Relaxed structures: SiSSe

The amount of As in SiSSe was varied, by putting it in place of one S atom in cells of 48, 30 and 12 atoms. In each cell the atoms and the lattice relaxed.

SiSSe (C2/m), relaxed in HSE06+D3 (VASP):
{"group": "C2/m", "cell": {"a": 11.815, "b": 5.692, "c": 5.673, "beta": 118.42}, "sites": [["S", "4i", 0.1073, 0, 0.3123], ["Se", "4i", 0.1206, 0.5, 0.9066], ["Si", "4g", 0, 0.2438, 0]]}

SiSSe (C2/m), relaxed in r2SCAN+rVV10 (VASP):
{"group": "C2/m", "cell": {"a": 11.271, "b": 5.682, "c": 5.656, "beta": 119.92}, "sites": [["S", "4i", 0.1131, 0, 0.3234], ["Se", "4i", 0.1269, 0.5, 0.9074], ["Si", "4g", 0, 0.2437, 0]]}

As substituting for S in SiSSe (C2/m), 6.25% As, spin-polarized, relaxed in HSE06+D3 (VASP):
48
Lattice="-8.9943 5.7035 -5.1292 8.9943 5.7035 5.1292 5.7821 5.7035 -9.8021" pbc="T T T"
Se -0.662 11.407 -11.6
S 1.373 8.545 -10.404
Si -0.181 7.17 -9.931
Si -0.161 9.947 -9.935
Si 5.739 7.086 -9.783
Si 5.739 15.728 -9.783
S -1.714 8.568 -9.457
S 4.273 11.407 -9.355
Se -5.631 8.541 -8.346
Se 0.355 11.407 -8.275
Se 6.211 8.528 -8.101
Se 6.211 14.286 -8.101
Se -3.51 5.704 -6.692
Se 2.384 8.541 -6.554
Se 8.309 11.407 -6.466
S -7.484 5.704 -5.564
S -1.467 8.53 -5.443
S 4.409 11.407 -5.369
S 4.419 5.704 -5.339
S 10.367 8.565 -5.274
Si -3.045 7.164 -5.016
Si -3.001 9.945 -5.028
Si 2.878 4.31 -4.873
Si 2.878 7.097 -4.873
Si 2.866 10.018 -4.897
Si 2.866 12.796 -4.897
Si 8.833 7.163 -4.806
Si 8.813 9.941 -4.802
S -4.582 8.58 -4.602
S 1.337 5.704 -4.382
S 1.318 11.407 -4.439
S 7.28 8.543 -4.328
S 13.179 11.407 -4.203
Se -2.615 5.704 -3.331
Se 3.363 8.57 -3.217
Se 9.296 11.407 -3.137
Se -0.523 2.826 -1.66
Se -0.523 8.581 -1.66
Se 5.608 5.704 -1.594
Se 11.378 8.57 -1.425
As 1.828 5.704 -0.52
S 7.528 8.581 -0.314
Si 0.03 4.29 -0.001
Si 0.03 7.117 -0.001
Si 5.993 7.165 0.101
Si 5.949 9.946 0.113
S 4.412 8.531 0.528
Se 6.42 5.704 1.786

As substituting for S in SiSSe (C2/m), 6.25% As, spin-polarized, relaxed in rVV10 (our DFT code):
48
Lattice="-8.6181 5.7738 -4.8966 8.6181 5.7738 4.8966 5.6436 5.7738 -9.5391" pbc="T T T"
Se -0.583 11.548 -11.323
S 1.481 8.643 -10.112
Si -0.103 7.263 -9.611
Si -0.068 10.07 -9.621
Si 5.604 7.174 -9.524
Si 5.604 15.921 -9.524
S -1.649 8.684 -9.107
S 4.114 11.548 -9.067
Se -5.324 8.639 -7.944
Se 0.47 11.548 -7.925
Se 6.081 8.631 -7.801
Se 6.081 14.464 -7.801
Se -3.388 5.774 -6.546
Se 2.314 8.638 -6.467
Se 7.995 11.548 -6.416
S -7.084 5.774 -5.365
S -1.3 8.624 -5.293
S 4.356 11.548 -5.275
S 4.368 5.774 -5.237
S 10.099 8.679 -5.216
Si -2.909 7.253 -4.831
Si -2.845 10.066 -4.849
Si 2.792 10.143 -4.773
Si 2.792 12.952 -4.773
Si 2.81 4.362 -4.738
Si 2.81 7.185 -4.738
Si 8.55 7.251 -4.724
Si 8.515 10.059 -4.714
S -4.458 8.696 -4.389
S 1.221 11.548 -4.29
S 1.251 5.774 -4.198
S 6.969 8.638 -4.211
S 12.646 11.548 -4.149
Se -2.467 5.774 -3.107
Se 3.295 8.683 -3.047
Se 8.993 11.548 -3.007
Se -0.522 2.861 -1.702
Se 5.417 5.774 -1.696
Se -0.522 8.686 -1.702
Se 10.932 8.683 -1.571
As 1.869 5.774 -0.547
S 7.318 8.698 -0.396
Si 0.044 4.356 -0.004
Si 0.044 7.192 -0.004
Si 5.773 7.255 0.048
Si 5.709 10.069 0.065
S 4.16 8.625 0.508
Se 6.193 5.774 1.775

As substituting for S in SiSSe (C2/m), 6.25% As, spin-polarized, relaxed in r2SCAN+D3(BJ) (our DFT code):
48
Lattice="-8.683 5.686 -4.9331 8.683 5.686 4.9331 5.6662 5.686 -9.575" pbc="T T T"
Se -0.597 11.372 -11.337
S 1.446 8.515 -10.152
Si -0.117 7.149 -9.658
Si -0.089 9.918 -9.664
Si 5.633 7.066 -9.56
Si 5.633 15.678 -9.56
S -1.651 8.547 -9.161
S 4.151 11.372 -9.105
Se -5.386 8.512 -8.029
Se 0.44 11.372 -7.997
Se 6.106 8.5 -7.865
Se 6.106 14.244 -7.865
Se -3.393 5.686 -6.545
Se 2.329 8.512 -6.458
Se 8.054 11.372 -6.397
S -7.158 5.686 -5.394
S -1.337 8.5 -5.305
S 4.354 11.372 -5.275
S 4.362 5.686 -5.246
S 10.129 8.543 -5.219
Si -2.925 7.142 -4.859
Si -2.876 9.915 -4.875
Si 2.816 4.296 -4.762
Si 2.816 7.076 -4.762
Si 2.803 9.987 -4.789
Si 2.803 12.757 -4.789
Si 8.594 7.14 -4.731
Si 8.566 9.909 -4.725
S -4.466 8.556 -4.429
S 1.247 11.372 -4.318
S 1.269 5.686 -4.247
S 7.032 8.511 -4.228
S 12.756 11.372 -4.158
Se -2.494 5.686 -3.163
Se 3.297 8.546 -3.096
Se 9.049 11.372 -3.049
Se -0.516 2.821 -1.671
Se 5.446 5.686 -1.653
Se -0.516 8.551 -1.671
Se 11.012 8.546 -1.525
As 1.835 5.686 -0.53
S 7.346 8.558 -0.372
Si 0.037 4.284 0.001
Si 0.037 7.088 0.001
Si 5.807 7.143 0.058
Si 5.758 9.916 0.074
S 4.217 8.502 0.504
Se 6.223 5.686 1.757

As substituting for S in SiSSe (C2/m), 10% As, spin-polarized, relaxed in HSE06+D3 (VASP):
30
Lattice="9.1537 0.0431 5.1705 0.2607 2.8152 9.8381 3.0709 -8.5703 5.0486" pbc="T T T"
Se 2.605 0.027 3.346
S 4.621 -2.845 4.553
Si 3.111 -7.149 5.016
Si 3.061 -4.221 5.025
Si 3.088 -1.446 5.012
S 1.527 -2.812 5.482
S 7.648 0.062 5.61
Se 3.561 -5.667 6.697
Se 3.609 0.012 6.675
Se 9.561 -2.844 6.874
Se 5.722 -2.866 8.377
S 7.742 -5.711 9.599
S 7.828 -0.05 9.569
Si 6.242 -1.396 10.027
Si 6.311 1.381 9.998
Si 6.192 -7.092 10.064
Si 6.205 -4.31 10.059
S 4.722 0.033 10.45
S 4.654 -5.694 10.547
Se 6.703 -2.844 11.717
Se 2.795 -2.86 13.207
Se 8.973 -5.732 13.356
Se 8.849 -0.051 13.367
As 5.146 -5.778 14.333
S 10.933 -2.862 14.604
Si 9.401 -4.271 15.041
Si 9.358 -1.492 15.043
Si 9.425 1.436 15.004
S 7.826 -2.907 15.484
Se 9.862 -5.731 16.72

As substituting for S in SiSSe (C2/m), 10% As, spin-polarized, relaxed in rVV10 (our DFT code):
30
Lattice="8.7092 -0.0869 4.9029 0.0868 2.9731 9.541 3.0752 -8.6763 4.7352" pbc="T T T"
Se 2.403 0.039 3.099
S 4.517 -2.838 4.279
Si 3.104 -7.254 4.729
Si 2.974 -4.278 4.77
Si 2.931 -1.47 4.785
S 7.177 -0.099 5.386
Se 3.537 -5.745 6.46
Se 3.424 -0.001 6.508
Se 9.176 -3.028 6.617
Se 5.402 -2.897 7.893
S 1.757 -2.769 9.037
S 7.507 -5.739 9.086
S 7.477 -0.022 9.14
Si 5.974 -7.18 9.568
Si 5.923 -4.362 9.602
Si 5.889 -1.412 9.601
Si 5.916 1.395 9.607
S 4.388 -5.806 10.124
S 4.32 0.003 10.059
S 10.093 -2.98 10.179
Se 6.387 -2.886 11.318
Se 8.584 -5.792 12.621
Se 2.557 -2.772 12.606
Se 8.281 -0.052 12.733
As 5.009 -5.701 13.698
Si 8.951 -4.327 14.376
Si 8.833 -1.518 14.427
Si 8.835 1.456 14.43
S 7.317 -3 14.867
Se 9.424 -5.819 16.083

As substituting for S in SiSSe (C2/m), 10% As, spin-polarized, relaxed in r2SCAN+D3(BJ) (our DFT code):
30
Lattice="8.7737 -0.0063 4.9421 0.1349 2.8537 9.58 2.9834 -8.5384 4.8365" pbc="T T T"
Se 2.438 0.03 3.162
S 4.489 -2.818 4.346
Si 3.016 -7.131 4.823
Si 2.941 -4.211 4.836
Si 2.935 -1.445 4.831
S 1.385 -2.824 5.32
S 7.255 0 5.416
Se 3.467 -5.648 6.513
Se 3.438 0.006 6.513
Se 9.209 -2.889 6.646
Se 5.428 -2.851 8.012
S 7.467 -5.674 9.21
S 7.514 -0.037 9.22
Si 5.924 -7.066 9.689
Si 5.915 -4.292 9.7
Si 5.929 -1.389 9.683
Si 5.981 1.378 9.666
S 4.391 0.023 10.122
S 4.37 -5.687 10.208
Se 6.394 -2.837 11.379
Se 2.561 -2.807 12.748
Se 8.571 -5.703 12.801
Se 8.372 -0.041 12.86
As 4.934 -5.695 13.861
S 10.488 -2.831 14.069
Si 8.962 -4.252 14.511
Si 8.894 -1.483 14.535
Si 8.93 1.437 14.521
S 7.368 -2.912 14.98
Se 9.414 -5.713 16.199

As substituting for S in SiSSe (C2/m), 25% As, spin-polarized, relaxed in HSE06+D3 (VASP):
12
Lattice="3.2638 2.8751 4.9088 6.1484 -2.8562 0.2145 2.9384 5.7577 -4.6888" pbc="T T T"
S 7.577 2.929 -4.058
Se 5.654 0.069 -1.446
Se 5.57 5.713 -1.42
S 7.678 2.9 -0.209
Si 6.2 -1.434 0.186
Si 6.147 1.492 0.245
Si 6.202 7.215 0.185
Si 6.125 4.28 0.251
S 4.592 2.875 0.742
Se 6.639 0.021 1.897
Se 6.64 5.755 1.891
As 5.08 2.845 4.344

As substituting for S in SiSSe (C2/m), 25% As, spin-polarized, relaxed in rVV10 (our DFT code):
12
Lattice="3.3358 3.0241 4.7247 5.8777 -2.6848 0.2864 2.9931 5.9344 -4.4361" pbc="T T T"
S 7.328 3.335 -3.742
Se 5.458 0.323 -1.409
Se 5.53 5.997 -1.372
S 7.628 3.093 -0.125
Si 5.986 -1.257 0.234
Si 6.28 7.538 0.23
Si 6.028 1.716 0.33
Si 6.105 4.552 0.337
S 4.496 3.178 0.856
Se 6.494 0.197 1.999
Se 6.721 6.044 1.982
As 5.186 2.928 4.129

As substituting for S in SiSSe (C2/m), 25% As, spin-polarized, relaxed in r2SCAN+D3(BJ) (our DFT code):
12
Lattice="3.2183 2.8785 4.7578 5.9809 -2.8282 0.2439 2.8447 5.735 -4.4921" pbc="T T T"
S 7.297 2.94 -3.832
Se 5.498 0.095 -1.426
Se 5.396 5.702 -1.383
S 7.532 2.901 -0.17
Si 6.037 -1.418 0.21
Si 6.056 7.211 0.219
Si 5.993 1.496 0.286
Si 5.976 4.281 0.296
S 4.429 2.881 0.798
Se 6.489 0.026 1.939
Se 6.522 5.752 1.933
As 5.039 2.844 4.187

As substituting for S in SiSSe (C2/m), 25% As, spin-polarized, relaxed in r2SCAN+rVV10 (VASP):
12
Lattice="3.2245 2.882 4.7476 5.9789 -2.8322 0.2528 2.8336 5.7377 -4.4688" pbc="T T T"
S 7.285 2.938 -3.802
Se 5.491 0.097 -1.418
Se 5.386 5.704 -1.372
S 7.527 2.902 -0.157
Si 6.036 -1.421 0.217
Si 6.053 7.217 0.23
Si 5.987 1.497 0.298
Si 5.971 4.283 0.31
S 4.423 2.882 0.813
Se 6.523 5.757 1.947
Se 6.488 0.022 1.951
As 5.051 2.848 4.174
